Relaxed structures: CePt

Films of CePt with (110) faces were cut to different thicknesses. Each has the bulk's composition, and bare surfaces. The in-plane lattice was held at the bulk's, and all atoms relaxed.

CePt (Cmcm), spin-polarized, relaxed in PBEsol (VASP):
{"group": "Cmcm", "cell": {"a": 3.789, "b": 10.913, "c": 4.342}, "sites": [["Ce", "4c", 0, 0.1367, 0.25], ["Pt", "4c", 0, 0.4059, 0.25]]}

The (110) surface of CePt (Cmcm), 3.6 Å film, spin-polarized, relaxed in PBEsol (VASP):
4
Lattice="4.3428 0 0 0 5.7755 0 0 0 15.6007" pbc="T T F"
Ce 1.086 4.481 6.717
Pt 1.086 1.668 7.517
Pt 3.257 5.35 8.084
Ce 3.257 2.537 8.883

The (110) surface of CePt (Cmcm), 7.2 Å film, spin-polarized, relaxed in PBEsol (VASP):
8
Lattice="4.3428 0 0 0 5.7755 0 0 0 19.1803" pbc="T T F"
Ce 1.086 4.275 6.636
Pt 1.086 1.51 7.626
Pt 3.257 5.33 8.05
Ce 3.257 2.614 9.087
Ce 1.086 5.647 10.093
Pt 1.086 2.931 11.131
Pt 3.257 0.976 11.554
Ce 3.257 3.986 12.544
